Relaxed structures: Ti6Rh7Al16

One point defect at a time was put into Ti6Rh7Al16: Al vacancy (9-fold site); Al-on-Rh antisite (site 1 of 2). The perfect cell has 29 atoms. Its lattice was held, and the atoms relaxed.

Ti6Rh7Al16 (Fm-3m), relaxed in TM (VASP):
{"group": "Fm-3m", "cell": {"a": 12.014}, "sites": [["Al", "32f", 0.12, 0.12, 0.12], ["Al", "32f", 0.1593, 0.1593, 0.3407], ["Rh", "4a", 0, 0, 0], ["Rh", "24d", 0, 0.25, 0.25], ["Ti", "24e", 0, 0, 0.3178]]}

A neutral Al vacancy (9-fold site) in Ti6Rh7Al16 (Fm-3m), 29-atom cell, relaxed in r2SCAN (our DFT code):
{"group": "R3m", "cell": {"a": 8.516, "c": 20.861}, "sites": [["Al", "3a", 0, 0, 0.119], ["Al", "3a", 0, 0, 0.3397], ["Al", "3a", 0, 0, 0.8799], ["Al", "9b", 0.0155, 0.5078, 0.6264], ["Al", "9b", 0.0916, 0.5458, 0.8861], ["Al", "9b", 0.1714, 0.3427, 0.7059], ["Al", "9b", 0.2106, 0.4212, 0.4466], ["Rh", "3a", 0, 0, 0.9998], ["Rh", "9b", 0.0024, 0.5012, 0.4999], ["Rh", "9b", 0.17, 0.3399, 0.3319], ["Ti", "9b", 0.0802, 0.5401, 0.2298], ["Ti", "9b", 0.2147, 0.4294, 0.1078]]}

A neutral Al vacancy (9-fold site) in Ti6Rh7Al16 (Fm-3m), 29-atom cell, relaxed in PBEsol (our DFT code):
{"group": "R3m", "cell": {"a": 8.494, "c": 20.807}, "sites": [["Al", "3a", 0, 0, 0.1191], ["Al", "3a", 0, 0, 0.3404], ["Al", "3a", 0, 0, 0.8804], ["Al", "9b", 0.0163, 0.5081, 0.6261], ["Al", "9b", 0.0895, 0.5447, 0.8856], ["Al", "9b", 0.1706, 0.3412, 0.7056], ["Al", "9b", 0.2098, 0.4196, 0.4475], ["Rh", "3a", 0, 0, 0.0005], ["Rh", "9b", 0.0013, 0.5006, 0.4996], ["Rh", "9b", 0.1693, 0.3386, 0.332], ["Ti", "9b", 0.0938, 0.5469, 0.2295], ["Ti", "9b", 0.2147, 0.4295, 0.1078]]}

A neutral Al vacancy (9-fold site) in Ti6Rh7Al16 (Fm-3m), 29-atom cell, relaxed in TM (VASP):
{"group": "R3m", "cell": {"a": 8.495, "c": 20.809}, "sites": [["Al", "3a", 0, 0, 0.1195], ["Al", "3a", 0, 0, 0.3389], ["Al", "3a", 0, 0, 0.8805], ["Al", "9b", 0.0156, 0.5078, 0.6265], ["Al", "9b", 0.0927, 0.5464, 0.8861], ["Al", "9b", 0.1716, 0.3432, 0.7065], ["Al", "9b", 0.211, 0.4221, 0.447], ["Rh", "3a", 0, 0, 0.0006], ["Rh", "9b", 0.0021, 0.501, 0.5001], ["Rh", "9b", 0.172, 0.344, 0.3316], ["Ti", "9b", 0.082, 0.541, 0.2306], ["Ti", "9b", 0.2117, 0.4234, 0.1057]]}

A neutral Al-on-Rh antisite (site 1 of 2) in Ti6Rh7Al16 (Fm-3m), 29-atom cell, relaxed in r2SCAN (our DFT code):
{"group": "Fm-3m", "cell": {"a": 12.044}, "sites": [["Al", "4a", 0, 0, 0], ["Al", "32f", 0.1243, 0.1243, 0.1243], ["Al", "32f", 0.1577, 0.1577, 0.3423], ["Rh", "24d", 0, 0.25, 0.25], ["Ti", "24e", 0, 0, 0.3241]]}

A neutral Al-on-Rh antisite (site 1 of 2) in Ti6Rh7Al16 (Fm-3m), 29-atom cell, relaxed in PBEsol (our DFT code):
{"group": "Fm-3m", "cell": {"a": 12.013}, "sites": [["Al", "4a", 0, 0, 0], ["Al", "32f", 0.1242, 0.1242, 0.1242], ["Al", "32f", 0.1572, 0.1572, 0.3428], ["Rh", "24d", 0, 0.25, 0.25], ["Ti", "24e", 0, 0, 0.3244]]}

A neutral Al-on-Rh antisite (site 1 of 2) in Ti6Rh7Al16 (Fm-3m), 29-atom cell, relaxed in TM (VASP):
{"group": "Fm-3m", "cell": {"a": 12.014}, "sites": [["Al", "4a", 0, 0, 0], ["Al", "32f", 0.1239, 0.1239, 0.1239], ["Al", "32f", 0.1582, 0.1582, 0.3418], ["Rh", "24d", 0, 0.25, 0.25], ["Ti", "24e", 0, 0, 0.3219]]}
